Crystal record: NbZr2TiN2 (Amm2)

NbZr2TiN2 was derived from HfZr2TiN2 (Amm2; itself made from Ti2N by substitution) by replacing Hf by Nb.

How was it computed?
The geometry is from r2SCAN (VASP, 520 eV cutoff) under symmetry constraints. Values from PBEsol (VASP) and the machine-learned potential PET-OMat-S follow a separate relaxation.

Computing times, on virtual CPUs of a shared AMD EPYC server
Method | k-points | One run
r2SCAN (VASP) | 11×7×7 | 4.2 min on 2 CPUs
PBEsol (VASP) | 11×7×7 | 3.9 min on 1 CPU
mBEEF (VASP) | 11×7×7 | 2.6 min on 4 CPUs
PET-OMat-S | n/a | under 1 s on 1 CPU
One run is the wall time to compute the 6-atom cell from scratch, at fixed geometry with those k-points, plus any analysis of its bands, orbitals and charges, which differs between methods.

Optical values are for the mean permittivity over polarisations, from direct transitions, broadened by 0.1 eV or more, and lack excitons, local fields and phonons. They have a k-mesh of their own (18×12×12), which can leave them a few per cent off. Free electrons have Gaussian fillings of 0.2 eV here, and an assumed damping of 0.1 eV. In tests on known metals, the reflectance of orange or red light was typically 5 points off, but up to 30 in coloured ones such as copper and gold. In tests on known crystals, the index and extinction at 193 nm were typically 0.1 off, and at times 0.6. The density of states is a broadened average over interpolated bands, and can be 20% or more from the value at the Fermi level itself.

Where are the atoms?
The crystal is orthorhombic (Amm2). Its primitive cell in POSCAR format:
NbZr2TiN2
1.0
-3.1858 0 0
0 3.836 -3.5645
0 -3.836 -3.5645
N Ti Zr Nb
2 1 2 1
Direct
0.5 0.5074 0.5074
0 0.9895 0.9895
0.5 0.8003 0.8003
0 0.7086 0.2918
0 0.2918 0.7086
0.5 0.2023 0.2023

What is known of its stability?
At 0 K, PET-OMat-S finds it unstable, with imaginary vibration at the zone centre (down to 80i cm⁻¹).

What does the calculation predict?
Property | Method and value
Formation energy (eV/atom) | r2SCAN gives −1.323, PBEsol gives −1.323, PET-OMat-S gives −1.203
Volume per atom (Å³) | r2SCAN gives 14.52, PBEsol gives 14.18, PET-OMat-S gives 14.67
Reflectance at 589 nm (%) | r2SCAN gives 49.7, PBEsol gives 51.7
Refractive index at 589 nm | r2SCAN gives 3.26, PBEsol gives 3.36
Extinction coefficient at 193 nm | r2SCAN gives 2.23, PBEsol gives 2.21
Density of states at E_F (states/eV per atom) | r2SCAN gives 0.43, PBEsol gives 0.46

It has no band gap in r2SCAN, and the states at the Fermi level are mainly Zr d, Ti d and Nb d.